Relaxed structures: LiScI4

Sheets with different numbers of (100) layers were taken from layered LiScI4, stacked as in the bulk. Indices refer to the conventional cell of the ordered crystal (C2/m). On the hexagonal axes of the simpler crystal in which Li and Sc aren't told apart, (100) is of the type {0001}. Each sheet stands free in vacuum, and its atoms and in-plane lattice relaxed.

LiScI4 (C2/m), relaxed in rVV10 (our DFT code):
{"group": "C2/m", "cell": {"a": 15.311, "b": 4.184, "c": 7.253, "beta": 118.21}, "sites": [["I", "4i", 0.1209, 0.5, 0.2969], ["I", "4i", 0.1284, 0, 0.7879], ["Li", "2a", 0, 0, 0], ["Sc", "2d", 0, 0.5, 0.5]]}

LiScI4 (C2/m), relaxed in LDA (SIESTA):
{"group": "C2/m", "cell": {"a": 14.895, "b": 4.055, "c": 7.013, "beta": 117.93}, "sites": [["I", "4i", 0.1233, 0.5, 0.2985], ["I", "4i", 0.1291, 0, 0.7908], ["Li", "2a", 0, 0, 0], ["Sc", "2d", 0, 0.5, 0.5]]}

A sheet of LiScI4 (C2/m), 1 layer, relaxed in HSE06+D3 (VASP):
6
Lattice="7.2475 0 0 0 4.1684 0 0 0 16.465" pbc="T T F"
I 2.482 0 6.525
I 5.953 2.084 6.619
Li 0 0 8.232
Sc 3.624 2.084 8.232
I 1.294 2.084 9.846
I 4.766 0 9.94

A sheet of LiScI4 (C2/m), 1 layer, relaxed in rVV10 (our DFT code):
6
Lattice="7.2498 0 0 0 4.1812 0 0 0 16.465" pbc="T T F"
I 2.462 0 6.503
I 5.97 2.091 6.589
Li 0 0 8.232
Sc 3.625 2.091 8.232
I 1.28 2.091 9.876
I 4.788 0 9.962

A sheet of LiScI4 (C2/m), 1 layer, relaxed in r2SCAN+D3(BJ) (our DFT code):
6
Lattice="7.239 0 0 0 4.165 0 0 0 16.465" pbc="T T F"
I 2.469 0 6.524
I 5.949 2.083 6.608
Li 0 0 8.232
Sc 3.619 2.083 8.232
I 4.77 0 9.941
I 1.29 2.083 9.857

A sheet of LiScI4 (C2/m), 1 layer, relaxed in LDA (SIESTA):
6
Lattice="6.9889 0 0 0 4.0409 0 0 0 16.465" pbc="T T F"
I 2.353 0 6.535
I 5.765 2.02 6.602
Li 0 0 8.232
Sc 3.494 2.02 8.232
I 4.636 0 9.93
I 1.224 2.02 9.863

A sheet of LiScI4 (C2/m), 2 layers, relaxed in HSE06+D3 (VASP):
12
Lattice="7.2457 0 0 0 4.1678 0 0 0 23.2114" pbc="T T F"
I 2.476 0 6.376
I 5.947 2.084 6.477
Li 7.242 0 8.095
Sc 3.614 2.084 8.083
I 1.288 2.084 9.693
I 4.757 0 9.79
I 6.121 2.084 13.421
I 2.344 0 13.518
Sc 0.018 0 15.128
Li 3.636 2.084 15.117
I 4.931 0 16.734
I 1.156 2.084 16.835

A sheet of LiScI4 (C2/m), 2 layers, relaxed in rVV10 (our DFT code):
12
Lattice="7.2498 0 0 0 4.1819 0 0 0 23.2114" pbc="T T F"
I 2.462 0 6.49
I 5.968 2.091 6.583
Li 0.002 0 8.21
Sc 3.617 2.091 8.224
I 1.276 2.091 9.86
I 4.784 0 9.953
I 6.1 2.091 13.258
I 2.358 0 13.352
Sc 0.017 0 14.987
Li 3.632 2.091 15.002
I 4.916 0 16.628
I 1.172 2.091 16.722

A sheet of LiScI4 (C2/m), 2 layers, relaxed in r2SCAN+D3(BJ) (our DFT code):
12
Lattice="7.2315 0 0 0 4.1619 0 0 0 23.2114" pbc="T T F"
I 2.464 0 6.471
I 5.942 2.081 6.563
Li 0 0 8.182
Sc 3.608 2.081 8.183
I 1.283 2.081 9.801
I 4.761 0 9.891
I 6.095 2.081 13.32
I 2.342 0 13.411
Sc 0.016 0 15.029
Li 3.624 2.081 15.029
I 4.914 0 16.648
I 1.161 2.081 16.74

A sheet of LiScI4 (C2/m), 2 layers, relaxed in LDA (SIESTA):
12
Lattice="7.0002 0 0 0 4.0477 0 0 0 23.2114" pbc="T T F"
I 2.357 0 6.614
I 5.771 2.024 6.69
Li 0.002 0 8.307
Sc 3.49 2.024 8.315
I 1.227 2.024 9.943
I 4.637 0 10.011
I 5.872 2.024 13.2
I 2.282 0 13.268
Sc 0.019 0 14.897
Li 3.506 2.024 14.905
I 4.738 0 16.521
I 1.152 2.024 16.597

A sheet of LiScI4 (C2/m), 4 layers, relaxed in HSE06+D3 (VASP):
24
Lattice="7.2538 0 0 0 4.1705 0 0 0 36.7042" pbc="T T F"
I 2.482 0 6.369
I 5.958 2.085 6.476
Li 7.253 0 8.095
Sc 3.62 2.085 8.072
I 1.292 2.085 9.678
I 4.76 0 9.776
I 6.125 2.085 13.24
I 2.344 0 13.351
Sc 0.009 0 14.94
Li 3.637 2.085 14.937
I 4.928 0 16.529
I 1.147 2.085 16.638
I 2.507 0 20.067
I 5.98 2.085 20.175
Li 0.017 0 21.767
Sc 3.646 2.085 21.764
I 1.31 2.085 23.354
I 4.783 0 23.464
I 6.148 2.085 26.928
I 2.362 0 27.026
Sc 0.034 0 28.632
Li 3.655 2.085 28.61
I 4.95 0 30.229
I 1.172 2.085 30.335

A sheet of LiScI4 (C2/m), 4 layers, relaxed in rVV10 (our DFT code):
24
Lattice="7.2528 0 0 0 4.1839 0 0 0 36.7042" pbc="T T F"
I 2.463 0 6.494
I 5.97 2.092 6.588
Li 0.002 0 8.215
Sc 3.618 2.092 8.227
I 1.277 2.092 9.863
I 4.785 0 9.956
I 6.102 2.092 13.247
I 2.357 0 13.348
Sc 0.009 0 14.979
Li 3.635 2.092 14.98
I 4.914 0 16.611
I 1.168 2.092 16.711
I 2.486 0 19.993
I 5.993 2.092 20.094
Li 0.019 0 21.724
Sc 3.645 2.092 21.725
I 1.297 2.092 23.356
I 4.804 0 23.457
I 6.121 2.092 26.748
I 2.377 0 26.841
Sc 0.036 0 28.477
Li 3.652 2.092 28.489
I 4.936 0 30.116
I 1.19 2.092 30.21

A sheet of LiScI4 (C2/m), 4 layers, relaxed in r2SCAN+D3(BJ) (our DFT code):
24
Lattice="7.2346 0 0 0 4.162 0 0 0 36.7042" pbc="T T F"
I 2.465 0 6.457
I 5.945 2.081 6.552
Li 0.001 0 8.171
Sc 3.61 2.081 8.167
I 1.284 2.081 9.783
I 4.762 0 9.873
I 6.097 2.081 13.258
I 2.342 0 13.358
Sc 0.009 0 14.964
Li 3.626 2.081 14.967
I 4.912 0 16.571
I 1.154 2.081 16.671
I 2.49 0 20.034
I 5.967 2.081 20.133
Li 0.018 0 21.738
Sc 3.635 2.081 21.74
I 1.302 2.081 23.346
I 4.782 0 23.446
I 6.117 2.081 26.831
I 2.36 0 26.921
Sc 0.035 0 28.537
Li 3.644 2.081 28.533
I 4.934 0 30.153
I 1.179 2.081 30.247

A sheet of LiScI4 (C2/m), 4 layers, relaxed in LDA (SIESTA):
24
Lattice="7.0058 0 0 0 4.0514 0 0 0 36.7042" pbc="T T F"
I 2.356 0 6.777
I 5.772 2.026 6.855
Li 7.004 0 8.471
Sc 3.489 2.026 8.477
I 1.224 2.026 10.105
I 4.635 0 10.174
I 2.28 0 13.436
I 5.874 2.026 13.359
Sc 0.007 0 15.059
Li 3.509 2.026 15.062
I 4.74 0 16.684
I 1.145 2.026 16.761
I 2.385 0 19.943
I 5.795 2.026 20.02
Li 0.02 0 21.643
Sc 3.522 2.026 21.645
I 4.661 0 23.346
I 1.249 2.026 23.268
I 5.9 2.026 26.53
I 2.305 0 26.599
Sc 0.04 0 28.227
Li 3.531 2.026 28.233
I 4.764 0 29.849
I 1.173 2.026 29.927
